Relaxed structures: Pd4Ag2Cu3

One point defect at a time was put into Pd4Ag2Cu3: Ag vacancy; H interstitial. The perfect cell has 36 atoms. Its lattice was held, and the atoms relaxed.

Pd4Ag2Cu3 (C2/m), relaxed in r2SCAN:
{"group": "C2/m", "cell": {"a": 8.56, "b": 3.944, "c": 8.107, "beta": 109.3}, "sites": [["Ag", "4i", 0.1782, 0.5, 0.2317], ["Cu", "2a", 0, 0, 0], ["Cu", "4i", 0.1564, 0.5, 0.5574], ["Pd", "4i", 0.0181, 0, 0.3433], ["Pd", "4i", 0.1608, 0.5, 0.8876]]}

Pd4Ag2Cu3 (C2/m), relaxed in PBEsol:
{"group": "C2/m", "cell": {"a": 8.523, "b": 3.889, "c": 8.065, "beta": 109.34}, "sites": [["Ag", "4i", 0.1759, 0.5, 0.2307], ["Cu", "2a", 0, 0, 0], ["Cu", "4i", 0.1583, 0.5, 0.557], ["Pd", "4i", 0.0146, 0, 0.3422], ["Pd", "4i", 0.162, 0.5, 0.8879]]}

A neutral Ag vacancy in Pd4Ag2Cu3 (C2/m), 36-atom cell, relaxed in r2SCAN:
35
Lattice="0 -7.8874 0 8.56 0 -0.0177 -2.663 -3.9437 7.6568" pbc="T T T"
Cu 4.272 -5.924 0.011
Cu 4.272 -1.964 0.011
Pd 2.597 -7.887 0.835
Pd 6.868 -5.904 0.845
Pd 2.656 -3.944 0.773
Pd 6.868 -1.984 0.845
Ag 0.916 -5.897 1.727
Ag 0.916 -1.99 1.727
Ag 5.171 -7.887 1.771
Ag 5.179 -3.944 1.806
Pd -0.759 -7.887 2.588
Pd -0.751 -3.944 2.641
Pd 3.498 -5.916 2.656
Pd 3.498 -1.971 2.656
Cu 1.721 -7.887 3.404
Cu 6.05 -5.929 3.39
Cu 1.782 -3.944 3.377
Cu 6.05 -1.958 3.39
Cu -0.119 -9.808 4.249
Cu -0.119 -5.967 4.249
Cu 4.134 -7.887 4.281
Cu 4.11 -3.944 4.299
Pd 6.752 -7.887 5.021
Pd 6.656 -3.944 5.02
Pd 2.313 -9.78 5.068
Pd 2.313 -5.995 5.068
Ag 0.715 -3.944 5.846
Ag 4.99 -9.826 5.875
Ag 4.99 -5.949 5.875
Pd -0.918 -9.81 6.743
Pd -0.918 -5.965 6.743
Pd 3.185 -7.887 6.802
Pd 3.288 -3.944 6.782
Cu 5.894 -7.887 7.62
Cu -2.645 -3.944 7.627

A neutral Ag vacancy in Pd4Ag2Cu3 (C2/m), 36-atom cell, relaxed in PBEsol:
35
Lattice="0 -7.7777 0 8.5226 0 -0.0195 -2.6531 -3.8888 7.6156" pbc="T T T"
Cu 4.253 -5.837 0.007
Cu 4.253 -1.94 0.007
Pd 2.578 -7.778 0.829
Pd 6.831 -5.823 0.835
Pd 2.63 -3.889 0.776
Pd 6.831 -1.954 0.835
Ag 0.895 -5.817 1.715
Ag 0.895 -1.961 1.715
Ag 5.134 -7.778 1.751
Ag 5.14 -3.889 1.783
Pd -0.782 -7.778 2.572
Pd 3.458 -5.835 2.629
Pd -0.776 -3.889 2.615
Pd 3.458 -1.943 2.629
Cu 1.696 -7.778 3.386
Cu 6.006 -5.846 3.371
Cu 1.753 -3.889 3.366
Cu 6.006 -1.932 3.371
Cu -0.104 -9.678 4.226
Cu -0.104 -5.878 4.226
Cu 4.131 -7.778 4.252
Cu 4.107 -3.889 4.269
Pd 2.328 -9.644 5.047
Pd 6.745 -7.778 5
Pd 2.328 -5.911 5.047
Pd 6.656 -3.889 4.999
Ag 4.984 -9.692 5.847
Ag 4.984 -5.863 5.847
Ag 0.728 -3.889 5.827
Pd -0.908 -9.674 6.713
Pd -0.908 -5.881 6.713
Pd 3.281 -3.889 6.745
Pd 3.192 -7.778 6.767
Cu 5.871 -7.778 7.577
Cu -2.636 -3.889 7.588

A neutral H interstitial in Pd4Ag2Cu3 (C2/m), 36-atom cell, relaxed in r2SCAN:
37
Lattice="0 -7.8874 0 8.56 0 -0.0177 -2.663 -3.9437 7.6568" pbc="T T T"
Cu 8.543 -7.877 -0.012
Cu 4.274 -5.916 -0.004
Cu 8.543 -3.954 -0.012
H 2.726 -1.972 0.634
Pd 6.885 -5.916 0.849
Pd 2.604 -7.895 0.87
Pd 2.604 -3.936 0.87
Pd 6.887 -1.972 0.853
Ag 5.197 -7.879 1.77
Ag 0.909 -5.916 1.776
Ag 5.197 -3.952 1.77
Ag 0.87 -1.972 1.819
Pd -0.765 -7.876 2.642
Pd 3.518 -5.916 2.618
Pd -0.765 -3.955 2.642
Pd 3.525 -1.972 2.634
Cu 1.754 -7.878 3.399
Cu 6.035 -5.916 3.385
Cu 1.754 -3.953 3.399
Cu 6.043 -1.972 3.377
Cu -0.164 -9.859 4.286
Cu 4.13 -7.885 4.26
Cu -0.148 -5.916 4.273
Cu 4.13 -3.946 4.26
Pd 2.369 -9.859 5.023
Pd 6.644 -7.884 5.016
Pd 2.371 -5.916 5.016
Pd 6.644 -3.947 5.016
Ag 4.986 -9.859 5.865
Ag 0.701 -7.894 5.877
Ag 4.973 -5.916 5.873
Ag 0.701 -3.937 5.877
Pd -0.997 -9.859 6.805
Pd 3.292 -7.896 6.783
Pd -1.009 -5.916 6.795
Pd 3.292 -3.935 6.783
Cu 1.702 -5.916 7.619

A neutral H interstitial in Pd4Ag2Cu3 (C2/m), 36-atom cell, relaxed in PBEsol:
37
Lattice="0 -7.7777 0 8.5226 0 -0.0195 -2.6531 -3.8888 7.6156" pbc="T T T"
Cu 8.509 -7.769 -0.018
Cu 4.257 -5.833 -0.008
Cu 8.509 -3.897 -0.018
H 2.722 -1.944 0.731
Pd 6.845 -5.833 0.838
Pd 6.844 -1.944 0.842
Pd 2.581 -7.775 0.857
Pd 2.581 -3.891 0.857
Ag 5.154 -7.769 1.749
Ag 5.154 -3.897 1.749
Ag 0.884 -5.833 1.758
Ag 0.849 -1.944 1.791
Pd -0.79 -7.768 2.615
Pd 3.477 -5.833 2.598
Pd -0.79 -3.899 2.615
Pd 3.482 -1.944 2.608
Cu 1.729 -7.769 3.379
Cu 5.992 -5.833 3.365
Cu 1.729 -3.897 3.379
Cu 5.999 -1.944 3.358
Cu 4.129 -7.775 4.232
Cu -0.133 -5.833 4.245
Cu 4.129 -3.892 4.232
Cu -0.144 -9.722 4.254
Pd 2.384 -9.722 5.002
Pd 6.642 -7.775 4.993
Pd 2.386 -5.833 4.997
Pd 6.642 -3.891 4.993
Ag 4.978 -9.722 5.837
Ag 4.97 -5.833 5.846
Ag 0.714 -7.783 5.85
Ag 0.714 -3.883 5.85
Pd 3.286 -7.785 6.746
Pd 3.286 -3.881 6.746
Pd -0.985 -9.722 6.764
Pd -0.992 -5.833 6.757
Cu 1.68 -5.833 7.572
